Computed properties of HfTaWMo (Cmm2)

HfTaWMo was derived from TiTaWMo (Cmm2; itself made from TaMo by substitution) by replacing Ti by Hf.

Method
We optimised the atoms and lattice with plane-wave r2SCAN, keeping the symmetry. For comparison we relaxed it with the hybrid HSE06.

Computing times, on virtual CPUs of a shared Intel Xeon server
Method | k-points | One run
r2SCAN | 15×15×5 | 3.1 min on 1 CPU
r2SCAN+SOC | 15×15×5 | 2.2 min on 4 CPUs
HSE06 | 12×12×4 | 1.7 min on 4 CPUs
PBEsol+DMFT (w2dynamics) | 16×16×4 | not given
One run is the wall time to compute the 4-atom cell from scratch, at fixed geometry with those k-points, plus any analysis of its bands, orbitals and charges, which differs between methods. DMFT's k-points and times are for primitive cells, which can have fewer atoms, and one run covers its bands and all the iterations of its loop.

The plasma energy is the unscreened one, from the bands' slopes on the Fermi surface, which was sampled on a fine grid of its own, and not on the k-mesh. It is not the plasmon's energy, which is shifted by transitions between bands. Among metals that have been measured, Drude fits to optical data mostly come within 10% of such values for simple and noble metals. They are up to about 40% lower for transition metals and their compounds, and lower still for strongly correlated ones. The mean over directions is a root mean square. Spin-orbit coupling can matter with Hf, Ta and W: in tests on metals with 5d elements, it lowered the plasma energy by 5% typically and 17% at most. The resistivity is only the part that phonons cause in a perfect, ordered crystal, by the Boltzmann equation with harmonic phonons and no thermal expansion. In tests, half of 74 compounds measured 1.1 to 2 times r2SCAN's value, or 1.2 to 2.1 times PBEsol's, in part from their defects. A quarter measured more, carbides often several times as much, and a few about a third less than was computed. Spin-orbit coupling is left out, and can matter with Hf or Ta or W: in tests with Ta, W, Re, Ir and Pt, leaving it out put the resistivity 4 to 36% low. The mean over directions is the inverse of the mean conductivity, and is near a polycrystal's value. HSE06 tends to make a metal's bands too wide and its moments too large, so a GGA is often nearer to measurement.

Structure
{"space_group": "Cmm2 (No. 35)", "abc_angstrom": [3.27, 4.73, 9.021], "angles": [90, 90, 90], "sites": [["Hf", "2b", 0, 0.5, 0.2477], ["Mo", "2a", 0, 0, 0.9917], ["Ta", "2b", 0, 0.5, 0.7522], ["W", "2a", 0, 0, 0.5084]]}

Properties
Property | r2SCAN | HSE06
Formation energy (eV/atom) | 0.057 | 0.098
Volume per atom (Å³) | 17.44 | 17.41
Resistivity from phonons at 300 K (mean over directions), in μΩ cm | 18.1 | n/a
Drude plasma energy (mean over directions), in eV | 6.58 | n/a

It has no band gap in r2SCAN. It has none in HSE06 either. Dynamical mean-field theory (PBEsol+DMFT in w2dynamics; U = 3.2 eV and J = 0.53 eV on Mo d) describes the paramagnet at 600 K. Such results depend on U and J. The paramagnet is a Fermi liquid. It has a mass enhancement of 1.0 and no large unscreened d moment.

Stability
At 0 K, r2SCAN finds no imaginary vibration in a supercell of 200 atoms. In r2SCAN it is unstable against its elements.